Relaxed structures: Ti4C3N

Biaxial strain was applied to Ti4C3N in the (0001) plane. Positive strain is tensile. Indices refer to the conventional cell of the ordered crystal (R-3m). On the cubic axes of the simpler crystal in which C and N aren't told apart, (0001) is of the type {111}. The atoms and the rest of the lattice relaxed, so that the only stress is the imposed one.

Ti4C3N (R-3m), -1% biaxial strain in the (0001) plane, relaxed in PBE (VASP):
{"group": "R-3m", "cell": {"a": 3.021, "c": 30.017}, "sites": [["C", "3b", 0, 0, 0.5], ["C", "6c", 0, 0, 0.2511], ["N", "3a", 0, 0, 0], ["Ti", "6c", 0, 0, 0.1253], ["Ti", "6c", 0, 0, 0.3758]]}

Ti4C3N (R-3m), -2% biaxial strain in the (0001) plane, relaxed in PBE (VASP):
{"group": "R-3m", "cell": {"a": 2.99, "c": 30.174}, "sites": [["C", "3b", 0, 0, 0.5], ["C", "6c", 0, 0, 0.251], ["N", "3a", 0, 0, 0], ["Ti", "6c", 0, 0, 0.1253], ["Ti", "6c", 0, 0, 0.3757]]}

Ti4C3N (R-3m), -3% biaxial strain in the (0001) plane, relaxed in PBE (VASP):
{"group": "R-3m", "cell": {"a": 2.96, "c": 30.337}, "sites": [["C", "3b", 0, 0, 0.5], ["C", "6c", 0, 0, 0.251], ["N", "3a", 0, 0, 0], ["Ti", "6c", 0, 0, 0.1252], ["Ti", "6c", 0, 0, 0.3756]]}

Ti4C3N (R-3m), -3% biaxial strain in the (0001) plane, other dimensions held, relaxed in PBE (VASP):
{"group": "R-3m", "cell": {"a": 2.96, "c": 29.866}, "sites": [["C", "3b", 0, 0, 0.5], ["C", "6c", 0, 0, 0.251], ["N", "3a", 0, 0, 0], ["Ti", "6c", 0, 0, 0.1253], ["Ti", "6c", 0, 0, 0.3756]]}
